Relaxed structures: TiNbWAl

Films of TiNbWAl with (110) faces were cut to different thicknesses. Each has the bulk's composition, and bare surfaces. The in-plane lattice was held at the bulk's, and all atoms relaxed.

TiNbWAl (F-43m), relaxed in PBEsol:
{"group": "F-43m", "cell": {"a": 6.361}, "sites": [["Al", "4d", 0.25, 0.25, 0.75], ["Nb", "4b", 0, 0, 0.5], ["Ti", "4a", 0, 0, 0], ["W", "4c", 0.25, 0.25, 0.25]]}

TiNbWAl (F-43m), relaxed in r2SCAN+SOC:
{"group": "F-43m", "cell": {"a": 6.404}, "sites": [["Al", "4d", 0.25, 0.25, 0.75], ["Nb", "4b", 0, 0, 0.5], ["Ti", "4a", 0, 0, 0], ["W", "4c", 0.25, 0.25, 0.25]]}

The (110) surface of TiNbWAl (F-43m), 4.5 Å film, relaxed in r2SCAN:
8
Lattice="6.4035 0 0 0 4.528 0 0 0 15.2489" pbc="T T F"
Ti 3.338 2.264 6.356
Nb 6.261 2.264 6.366
Al 1.597 0 6.571
W 4.812 0 6.93
W 1.611 2.264 8.318
Al 4.799 2.264 8.678
Ti 0.137 0 8.893
Nb 3.059 0 8.882

The (110) surface of TiNbWAl (F-43m), 4.5 Å film, relaxed in PBEsol:
8
Lattice="6.3609 0 0 0 4.4978 0 0 0 15.2489" pbc="T T F"
Ti 3.316 2.249 6.38
Nb 6.223 2.249 6.393
Al 1.586 0 6.556
W 4.777 0 6.905
W 1.597 2.249 8.344
Al 4.767 2.249 8.693
Ti 0.135 0 8.869
Nb 3.042 0 8.856

The (110) surface of TiNbWAl (F-43m), 6.7 Å film, relaxed in r2SCAN:
12
Lattice="6.4035 0 0 0 4.528 0 0 0 17.4978" pbc="T T F"
Al 1.591 0 6.529
Ti 3.301 2.264 6.463
Nb 6.321 2.264 6.453
W 4.815 0 6.629
Nb 3.208 0 8.749
Ti 6.369 0 8.749
W 1.568 2.264 8.749
Al 4.824 2.264 8.749
W 4.815 0 10.869
Al 1.591 0 10.968
Ti 3.301 2.264 11.034
Nb 6.321 2.264 11.045

The (110) surface of TiNbWAl (F-43m), 6.7 Å film, relaxed in PBEsol:
12
Lattice="6.3609 0 0 0 4.4978 0 0 0 17.4978" pbc="T T F"
Al 1.581 0 6.528
Ti 3.283 2.249 6.479
Nb 6.273 2.249 6.467
W 4.783 0 6.65
Nb 3.177 0 8.749
Ti 6.338 0 8.749
W 1.558 2.249 8.749
Al 4.794 2.249 8.749
W 4.783 0 10.848
Al 1.581 0 10.97
Ti 3.283 2.249 11.019
Nb 6.273 2.249 11.031

The (110) surface of TiNbWAl (F-43m), 9.0 Å film, relaxed in r2SCAN:
16
Lattice="6.4035 0 0 0 4.528 0 0 0 19.7467" pbc="T T F"
Al 1.597 0 6.503
Ti 3.311 2.264 6.456
Nb 6.302 2.264 6.46
W 4.807 0 6.648
Nb 3.206 0 8.743
Ti 6.395 0 8.734
W 1.594 2.264 8.695
Al 4.805 2.264 8.76
Al 1.603 0 10.986
Nb 0.004 2.264 11.003
Ti 3.193 2.264 11.013
W 4.796 0 11.052
W 1.605 2.264 13.099
Al 4.799 2.264 13.244
Ti 0.109 0 13.29
Nb 3.101 0 13.287

The (110) surface of TiNbWAl (F-43m), 9.0 Å film, relaxed in PBEsol:
16
Lattice="6.3609 0 0 0 4.4978 0 0 0 19.7467" pbc="T T F"
Al 1.585 0 6.509
Ti 3.292 2.249 6.482
Nb 6.257 2.249 6.487
W 4.777 0 6.676
Nb 3.178 0 8.747
Ti 6.358 0 8.741
W 1.583 2.249 8.703
Al 4.773 2.249 8.771
Al 1.593 0 10.976
W 4.763 0 11.043
Ti 3.178 2.249 11.006
Nb 6.359 2.249 10.999
W 1.597 2.249 13.071
Al 4.765 2.249 13.237
Ti 0.112 0 13.265
Nb 3.077 0 13.259

The (110) surface of TiNbWAl (F-43m), 11.2 Å film, relaxed in r2SCAN:
20
Lattice="6.4035 0 0 0 4.528 0 0 0 21.9956" pbc="T T F"
Nb 6.301 2.264 6.435
Al 1.593 0 6.477
Ti 3.305 2.264 6.452
W 4.805 0 6.639
Nb 3.193 0 8.733
Ti 6.402 0 8.722
W 1.584 2.264 8.706
Al 4.815 2.264 8.751
Al 1.604 0 10.998
W 4.809 0 10.998
Nb 0.026 2.264 10.998
Ti 3.205 2.264 10.998
Al 4.815 2.264 13.245
Nb 3.193 0 13.262
Ti 6.402 0 13.274
W 1.584 2.264 13.29
W 4.805 0 15.356
Al 1.593 0 15.519
Ti 3.305 2.264 15.544
Nb 6.301 2.264 15.561

The (110) surface of TiNbWAl (F-43m), 11.2 Å film, relaxed in PBEsol:
20
Lattice="6.3609 0 0 0 4.4978 0 0 0 21.9956" pbc="T T F"
Al 1.581 0 6.492
Ti 3.287 2.249 6.481
Nb 6.254 2.249 6.464
W 4.774 0 6.676
Ti 0.005 0 8.735
Nb 3.165 0 8.745
W 1.571 2.249 8.72
Al 4.785 2.249 8.765
Al 1.595 0 10.998
W 4.777 0 10.998
Nb 0.026 2.249 10.998
Ti 3.187 2.249 10.998
Al 4.785 2.249 13.23
Ti 0.005 0 13.261
Nb 3.165 0 13.25
W 1.571 2.249 13.275
W 4.774 0 15.32
Al 1.581 0 15.504
Ti 3.287 2.249 15.515
Nb 6.254 2.249 15.532

The (110) surface of TiNbWAl (F-43m), 11.2 Å film, relaxed in r2SCAN+SOC:
20
Lattice="6.4038 0 0 0 4.5281 0 0 0 21.9956" pbc="T T F"
Ti 3.304 2.264 6.446
Nb 6.303 2.264 6.431
Al 1.592 0 6.48
W 4.807 0 6.643
Nb 3.192 0 8.735
Ti 6.402 0 8.725
W 1.585 2.264 8.704
Al 4.815 2.264 8.747
Al 1.604 0 10.998
W 4.81 0 10.998
Nb 0.026 2.264 10.998
Ti 3.204 2.264 10.998
Al 4.815 2.264 13.248
Nb 3.192 0 13.261
Ti 6.402 0 13.27
W 1.585 2.264 13.292
W 4.807 0 15.352
Al 1.592 0 15.515
Ti 3.304 2.264 15.549
Nb 6.303 2.264 15.564
